Relaxed structures: HfO2

In HfO2, every Hf atom was replaced by Ti, Zr or Sn. Each began in the structure of HfO2, and the atoms and the lattice relaxed within its symmetry.

ZrO2 (Pca21), relaxed in PBEsol (VASP):
{"group": "Pca2_1", "cell": {"a": 5.258, "b": 5.054, "c": 5.074}, "sites": [["O", "4a", 0.1329, 0.0703, 0.8809], ["O", "4a", 0.2324, 0.5384, 0.4897], ["Zr", "4a", 0.0313, 0.2673, 0.2424]]}

TiO2 (Pca21), held on the lattice of HfO2, relaxed in PBEsol (VASP):
{"group": "Pca2_1", "cell": {"a": 5.205, "b": 4.998, "c": 5.021}, "sites": [["O", "4a", 0.1196, 0.4581, 0.5293], ["O", "4a", 0.1256, 0.0381, 0.8644], ["Ti", "4a", 0.0906, 0.2475, 0.2192]]}
